Relaxed structures: Ti2Sn3Se10

In Ti2Sn3Se10, one Sn atom in 6 (site 2 of 2) was replaced by Al, Ge or Sb. All runs used one cell of 30 atoms, in which the atoms and the lattice relaxed.

Ti2Sn3Se10 (P-1), relaxed in rVV10:
{"group": "P-1", "cell": {"a": 3.778, "b": 9.056, "c": 11.91, "alpha": 71.73, "beta": 80.94, "gamma": 89.89}, "sites": [["Se", "2i", 0.0903, 0.5833, 0.8174], ["Se", "2i", 0.1092, 0.0215, 0.7832], ["Se", "2i", 0.2871, 0.1963, 0.4242], ["Se", "2i", 0.32, 0.608, 0.3626], ["Se", "2i", 0.4796, 0.7921, 0.0397], ["Sn", "1e", 0.5, 0.5, 0], ["Sn", "2i", 0.3015, 0.8999, 0.397], ["Ti", "2i", 0.1002, 0.3066, 0.8002]]}

Ti2Sn3Se10 (P-1), relaxed in r2SCAN+D3(BJ):
{"group": "P-1", "cell": {"a": 3.721, "b": 9.021, "c": 11.636, "alpha": 75.05, "beta": 80.86, "gamma": 89.99}, "sites": [["Se", "2i", 0.0829, 0.5771, 0.8275], ["Se", "2i", 0.1071, 0.0229, 0.7751], ["Se", "2i", 0.2838, 0.1882, 0.4297], ["Se", "2i", 0.3186, 0.6129, 0.3598], ["Se", "2i", 0.477, 0.7868, 0.0382], ["Sn", "1e", 0.5, 0.5, 0], ["Sn", "2i", 0.3057, 0.8981, 0.3975], ["Ti", "2i", 0.1441, 0.2995, 0.8016]]}

Al substituting for Sn (site 2 of 2) in Ti2Sn3Se10 (P-1), 1 in 6, relaxed in rVV10:
{"group": "P-1", "cell": {"a": 7.555, "b": 9.058, "c": 11.688, "alpha": 107.75, "beta": 99.47, "gamma": 90.17}, "sites": [["Al", "1c", 0, 0.5, 0], ["Se", "2i", 0.0054, 0.2202, 0.0316], ["Se", "2i", 0.092, 0.3916, 0.3624], ["Se", "2i", 0.1052, 0.8022, 0.4236], ["Se", "2i", 0.1896, 0.4186, 0.83], ["Se", "2i", 0.1913, 0.9757, 0.7838], ["Se", "2i", 0.2796, 0.5845, 0.1706], ["Se", "2i", 0.3043, 0.0249, 0.2159], ["Se", "2i", 0.3975, 0.1948, 0.5791], ["Se", "2i", 0.4089, 0.6005, 0.6384], ["Se", "2i", 0.4933, 0.7951, 0.9624], ["Sn", "1e", 0.5, 0.5, 0], ["Sn", "2i", 0.1037, 0.0995, 0.3981], ["Sn", "2i", 0.4002, 0.8964, 0.6049], ["Ti", "2i", 0.2131, 0.6903, 0.8024], ["Ti", "2i", 0.28, 0.3105, 0.1933]]}

Al substituting for Sn (site 2 of 2) in Ti2Sn3Se10 (P-1), 1 in 6, relaxed in r2SCAN+D3(BJ):
{"group": "P-1", "cell": {"a": 7.389, "b": 8.988, "c": 11.488, "alpha": 105.68, "beta": 99.32, "gamma": 90.07}, "sites": [["Al", "1c", 0, 0.5, 0], ["Se", "2i", 0.0069, 0.2232, 0.0343], ["Se", "2i", 0.0908, 0.3876, 0.3612], ["Se", "2i", 0.1058, 0.8088, 0.4273], ["Se", "2i", 0.1928, 0.9741, 0.7788], ["Se", "2i", 0.196, 0.4193, 0.8332], ["Se", "2i", 0.2813, 0.5809, 0.1665], ["Se", "2i", 0.3053, 0.0255, 0.2205], ["Se", "2i", 0.3938, 0.1886, 0.5735], ["Se", "2i", 0.41, 0.6093, 0.6398], ["Se", "2i", 0.4917, 0.7889, 0.9622], ["Sn", "1e", 0.5, 0.5, 0], ["Sn", "2i", 0.1011, 0.0989, 0.3969], ["Sn", "2i", 0.4005, 0.896, 0.6037], ["Ti", "2i", 0.2065, 0.6896, 0.8042], ["Ti", "2i", 0.2857, 0.309, 0.194]]}

Ge substituting for Sn (site 2 of 2) in Ti2Sn3Se10 (P-1), 1 in 6, relaxed in rVV10:
{"group": "P-1", "cell": {"a": 7.508, "b": 9.031, "c": 11.861, "alpha": 108.22, "beta": 99.13, "gamma": 90.03}, "sites": [["Ge", "1c", 0, 0.5, 0], ["Se", "2i", 0.0091, 0.2157, 0.0368], ["Se", "2i", 0.091, 0.3926, 0.3627], ["Se", "2i", 0.105, 0.8021, 0.4234], ["Se", "2i", 0.1956, 0.9768, 0.7839], ["Se", "2i", 0.1991, 0.4163, 0.8211], ["Se", "2i", 0.2889, 0.5839, 0.1789], ["Se", "2i", 0.3031, 0.0228, 0.2157], ["Se", "2i", 0.3939, 0.1958, 0.5777], ["Se", "2i", 0.4094, 0.6055, 0.6374], ["Se", "2i", 0.4906, 0.7937, 0.9611], ["Sn", "1e", 0.5, 0.5, 0], ["Sn", "2i", 0.0998, 0.0984, 0.3967], ["Sn", "2i", 0.4014, 0.8965, 0.603], ["Ti", "2i", 0.1973, 0.6899, 0.8026], ["Ti", "2i", 0.2965, 0.3108, 0.1978]]}

Ge substituting for Sn (site 2 of 2) in Ti2Sn3Se10 (P-1), 1 in 6, relaxed in r2SCAN+D3(BJ):
{"group": "P-1", "cell": {"a": 7.387, "b": 9.007, "c": 11.554, "alpha": 74.83, "beta": 80.87, "gamma": 89.93}, "sites": [["Ge", "1e", 0.5, 0.5, 0], ["Se", "2i", 0.0105, 0.2113, 0.9616], ["Se", "2i", 0.0898, 0.3945, 0.64], ["Se", "2i", 0.1064, 0.8122, 0.5735], ["Se", "2i", 0.198, 0.9744, 0.2221], ["Se", "2i", 0.2206, 0.4218, 0.1681], ["Se", "2i", 0.3013, 0.5771, 0.8326], ["Se", "2i", 0.3058, 0.0237, 0.778], ["Se", "2i", 0.3911, 0.1898, 0.4292], ["Se", "2i", 0.4097, 0.6144, 0.3616], ["Se", "2i", 0.4899, 0.7722, 0.0358], ["Sn", "1c", 0, 0.5, 0], ["Sn", "2i", 0.0965, 0.1046, 0.6038], ["Sn", "2i", 0.401, 0.8993, 0.3982], ["Ti", "2i", 0.1855, 0.6943, 0.1981], ["Ti", "2i", 0.3155, 0.302, 0.8015]]}

Sb substituting for Sn (site 2 of 2) in Ti2Sn3Se10 (P-1), 1 in 6, relaxed in rVV10:
{"group": "P-1", "cell": {"a": 7.59, "b": 9.045, "c": 11.9, "alpha": 108.16, "beta": 99.26, "gamma": 90.15}, "sites": [["Sb", "1c", 0, 0.5, 0], ["Se", "2i", 0.0112, 0.2082, 0.0423], ["Se", "2i", 0.0927, 0.3942, 0.3641], ["Se", "2i", 0.104, 0.803, 0.4251], ["Se", "2i", 0.1953, 0.9785, 0.7825], ["Se", "2i", 0.2064, 0.4145, 0.8149], ["Se", "2i", 0.3013, 0.584, 0.1845], ["Se", "2i", 0.3069, 0.0205, 0.2171], ["Se", "2i", 0.3932, 0.196, 0.5738], ["Se", "2i", 0.4063, 0.6098, 0.6355], ["Se", "2i", 0.4896, 0.7901, 0.9589], ["Sn", "1e", 0.5, 0.5, 0], ["Sn", "2i", 0.1, 0.0963, 0.3945], ["Sn", "2i", 0.3992, 0.9014, 0.6037], ["Ti", "2i", 0.2092, 0.6903, 0.7998], ["Ti", "2i", 0.2886, 0.3104, 0.2039]]}

Sb substituting for Sn (site 2 of 2) in Ti2Sn3Se10 (P-1), 1 in 6, relaxed in r2SCAN+D3(BJ):
{"group": "P-1", "cell": {"a": 7.416, "b": 8.988, "c": 11.726, "alpha": 74.61, "beta": 80.88, "gamma": 89.99}, "sites": [["Sb", "1e", 0.5, 0.5, 0], ["Se", "2i", 0.0103, 0.2148, 0.9578], ["Se", "2i", 0.0919, 0.3881, 0.637], ["Se", "2i", 0.1077, 0.8114, 0.5705], ["Se", "2i", 0.1925, 0.9755, 0.2242], ["Se", "2i", 0.2032, 0.4206, 0.1757], ["Se", "2i", 0.292, 0.5802, 0.8239], ["Se", "2i", 0.3075, 0.0247, 0.7759], ["Se", "2i", 0.3936, 0.1888, 0.4293], ["Se", "2i", 0.4093, 0.6113, 0.362], ["Se", "2i", 0.4885, 0.7834, 0.043], ["Sn", "1c", 0, 0.5, 0], ["Sn", "2i", 0.1009, 0.1018, 0.6018], ["Sn", "2i", 0.3997, 0.8989, 0.3973], ["Ti", "2i", 0.2097, 0.6942, 0.2044], ["Ti", "2i", 0.2868, 0.304, 0.7996]]}
